Relaxed structures: GeS2

In GeS2, one Ge atom in 16 was replaced by Si, Ga or Sb. All runs used one cell of 48 atoms, in which the atoms and the lattice relaxed.

GeS2 (I-42d), relaxed in vdW-DF3-opt1 (Quantum ESPRESSO):
{"group": "I-42d", "cell": {"a": 5.441, "c": 9.223}, "sites": [["Ge", "4a", 0, 0, 0], ["S", "8d", 0.247, 0.75, 0.125]]}

GeS2 (I-42d), relaxed in ωB97X (VASP):
{"group": "I-42d", "cell": {"a": 5.573, "c": 9.166}, "sites": [["Ge", "4a", 0, 0, 0], ["S", "8d", 0.2289, 0.75, 0.125]]}

GeS2 (I-42d), relaxed in HSE06 (VASP):
{"group": "I-42d", "cell": {"a": 5.69, "c": 9.019}, "sites": [["Ge", "4a", 0, 0, 0], ["S", "8d", 0.2249, 0.75, 0.125]]}

Si substituting for Ge in GeS2 (I-42d), 1 in 16, relaxed in vdW-DF3-opt1 (Quantum ESPRESSO):
{"group": "I-4", "cell": {"a": 10.888, "c": 18.373}, "sites": [["Ge", "2b", 0, 0, 0.5], ["Ge", "4f", 0, 0.5, 0.5002], ["Ge", "8g", 0.0002, 0.7497, 0.3752], ["Ge", "8g", 0.0015, 0.2483, 0.8758], ["Ge", "8g", 0.2494, 0.2497, 0.2495], ["S", "8g", 0.1188, 0.8789, 0.9401], ["S", "8g", 0.1237, 0.8751, 0.4375], ["S", "8g", 0.1237, 0.375, 0.4378], ["S", "8g", 0.1241, 0.6283, 0.8135], ["S", "8g", 0.1242, 0.3752, 0.9375], ["S", "8g", 0.1246, 0.1266, 0.3125], ["S", "8g", 0.1254, 0.6258, 0.313], ["S", "8g", 0.126, 0.1261, 0.8121], ["Si", "2a", 0, 0, 0]]}

Si substituting for Ge in GeS2 (I-42d), 1 in 16, relaxed in ωB97X (VASP):
{"group": "I-4", "cell": {"a": 11.147, "c": 18.275}, "sites": [["Ge", "2b", 0, 0, 0.5], ["Ge", "4f", 0, 0.5, 0.5002], ["Ge", "8g", 0.0002, 0.7498, 0.3752], ["Ge", "8g", 0.0015, 0.2479, 0.8759], ["Ge", "8g", 0.2492, 0.2496, 0.2495], ["S", "8g", 0.1098, 0.8793, 0.94], ["S", "8g", 0.1147, 0.3749, 0.4378], ["S", "8g", 0.1147, 0.8751, 0.4375], ["S", "8g", 0.1151, 0.3748, 0.9377], ["S", "8g", 0.1242, 0.6376, 0.8137], ["S", "8g", 0.1243, 0.1355, 0.3124], ["S", "8g", 0.1255, 0.6347, 0.3132], ["S", "8g", 0.1263, 0.1351, 0.8121], ["Si", "2a", 0, 0, 0]]}

Si substituting for Ge in GeS2 (I-42d), 1 in 16, relaxed in HSE06 (VASP):
{"group": "I-4", "cell": {"a": 11.394, "c": 17.941}, "sites": [["Ge", "2b", 0, 0, 0.5], ["Ge", "4f", 0, 0.5, 0.5002], ["Ge", "8g", 0.0002, 0.7498, 0.3752], ["Ge", "8g", 0.0015, 0.2478, 0.876], ["Ge", "8g", 0.2492, 0.2496, 0.2495], ["S", "8g", 0.1076, 0.8796, 0.9402], ["S", "8g", 0.1125, 0.3749, 0.4378], ["S", "8g", 0.1126, 0.8751, 0.4375], ["S", "8g", 0.1129, 0.3747, 0.9377], ["S", "8g", 0.1244, 0.6398, 0.814], ["S", "8g", 0.1244, 0.1375, 0.3124], ["S", "8g", 0.1252, 0.6369, 0.313], ["S", "8g", 0.1262, 0.1372, 0.812], ["Si", "2a", 0, 0, 0]]}

Ga substituting for Ge in GeS2 (I-42d), 1 in 16, spin-polarized, relaxed in r2SCAN (our DFT code):
{"group": "I-4", "cell": {"a": 11.265, "c": 18.219}, "sites": [["Ga", "2a", 0, 0, 0], ["Ge", "2b", 0, 0, 0.5], ["Ge", "4f", 0, 0.5, 0.0001], ["Ge", "8g", 0.0008, 0.2496, 0.3747], ["Ge", "8g", 0.0041, 0.7505, 0.8751], ["Ge", "8g", 0.2477, 0.2495, 0.7506], ["S", "8g", 0.1137, 0.374, 0.9375], ["S", "8g", 0.1149, 0.8746, 0.4376], ["S", "8g", 0.1156, 0.3755, 0.437], ["S", "8g", 0.1189, 0.8737, 0.9358], ["S", "8g", 0.1235, 0.1344, 0.8135], ["S", "8g", 0.1242, 0.6361, 0.3115], ["S", "8g", 0.1243, 0.6322, 0.8106], ["S", "8g", 0.1264, 0.1348, 0.3125]]}

Ga substituting for Ge in GeS2 (I-42d), 1 in 16, spin-polarized, relaxed in PBEsol (our DFT code):
{"group": "I-4", "cell": {"a": 11.062, "c": 18.209}, "sites": [["Ga", "2a", 0, 0, 0], ["Ge", "2b", 0, 0, 0.5], ["Ge", "4f", 0, 0.5, 0.5001], ["Ge", "8g", 0.0007, 0.2498, 0.3748], ["Ge", "8g", 0.0042, 0.751, 0.8755], ["Ge", "8g", 0.2477, 0.2497, 0.7507], ["S", "8g", 0.1189, 0.3742, 0.9372], ["S", "8g", 0.1202, 0.8743, 0.4378], ["S", "8g", 0.1208, 0.3756, 0.4371], ["S", "8g", 0.1236, 0.6274, 0.8104], ["S", "8g", 0.1239, 0.1293, 0.8138], ["S", "8g", 0.1241, 0.8734, 0.9365], ["S", "8g", 0.1245, 0.6309, 0.3115], ["S", "8g", 0.126, 0.1296, 0.3125]]}

Ga substituting for Ge in GeS2 (I-42d), 1 in 16, spin-polarized, relaxed in HSE06 (VASP):
{"group": "I-4", "cell": {"a": 11.326, "c": 18.166}, "sites": [["Ga", "2a", 0, 0, 0], ["Ge", "2b", 0, 0, 0.5], ["Ge", "4f", 0, 0.5, 0.0003], ["Ge", "8g", 0.0007, 0.2495, 0.3747], ["Ge", "8g", 0.0037, 0.75, 0.875], ["Ge", "8g", 0.2478, 0.2496, 0.7506], ["S", "8g", 0.1116, 0.3741, 0.9376], ["S", "8g", 0.1128, 0.8747, 0.4375], ["S", "8g", 0.1134, 0.3754, 0.437], ["S", "8g", 0.1168, 0.8733, 0.9355], ["S", "8g", 0.1236, 0.1367, 0.8135], ["S", "8g", 0.1243, 0.6342, 0.8105], ["S", "8g", 0.1245, 0.6383, 0.3116], ["S", "8g", 0.1262, 0.1369, 0.3124]]}

Sb substituting for Ge in GeS2 (I-42d), 1 in 16, spin-polarized, relaxed in r2SCAN (our DFT code):
{"group": "I-4", "cell": {"a": 11.442, "c": 18.097}, "sites": [["Ge", "2b", 0, 0, 0.5], ["Ge", "4f", 0, 0.5, 0.0022], ["Ge", "8g", 0.0017, 0.2482, 0.3734], ["Ge", "8g", 0.0082, 0.7413, 0.8732], ["Ge", "8g", 0.2441, 0.2483, 0.7526], ["S", "8g", 0.1097, 0.3758, 0.9378], ["S", "8g", 0.1114, 0.8745, 0.4372], ["S", "8g", 0.1124, 0.3756, 0.435], ["S", "8g", 0.1171, 0.1393, 0.8158], ["S", "8g", 0.1226, 0.6424, 0.3085], ["S", "8g", 0.1278, 0.372, 0.6922], ["S", "8g", 0.1288, 0.8573, 0.9335], ["S", "8g", 0.1299, 0.137, 0.3129], ["Sb", "2a", 0, 0, 0]]}

Sb substituting for Ge in GeS2 (I-42d), 1 in 16, spin-polarized, relaxed in PBEsol (our DFT code):
{"group": "I-4", "cell": {"a": 11.269, "c": 18.048}, "sites": [["Ge", "2b", 0, 0, 0.5], ["Ge", "4f", 0, 0.5, 0.0023], ["Ge", "8g", 0.0017, 0.2481, 0.3734], ["Ge", "8g", 0.0085, 0.7414, 0.8734], ["Ge", "8g", 0.2442, 0.2484, 0.7527], ["S", "8g", 0.114, 0.3755, 0.9379], ["S", "8g", 0.116, 0.8743, 0.4373], ["S", "8g", 0.1168, 0.135, 0.8159], ["S", "8g", 0.117, 0.3755, 0.435], ["S", "8g", 0.1226, 0.6379, 0.3084], ["S", "8g", 0.1234, 0.3719, 0.6921], ["S", "8g", 0.1299, 0.1322, 0.3129], ["S", "8g", 0.1336, 0.8573, 0.9337], ["Sb", "2a", 0, 0, 0]]}

Sb substituting for Ge in GeS2 (I-42d), 1 in 16, spin-polarized, relaxed in HSE06 (VASP):
{"group": "I-4", "cell": {"a": 11.476, "c": 18.11}, "sites": [["Ge", "2b", 0, 0, 0.5], ["Ge", "4f", 0, 0.5, 0.0018], ["Ge", "8g", 0.0017, 0.2485, 0.3736], ["Ge", "8g", 0.0077, 0.7414, 0.8729], ["Ge", "8g", 0.2444, 0.2483, 0.7524], ["S", "8g", 0.1081, 0.3759, 0.9375], ["S", "8g", 0.1095, 0.8746, 0.4371], ["S", "8g", 0.1106, 0.3756, 0.4353], ["S", "8g", 0.1174, 0.1409, 0.8155], ["S", "8g", 0.123, 0.6439, 0.309], ["S", "8g", 0.1263, 0.8579, 0.9333], ["S", "8g", 0.1275, 0.6298, 0.8075], ["S", "8g", 0.1297, 0.1391, 0.3129], ["Sb", "2a", 0, 0, 0]]}
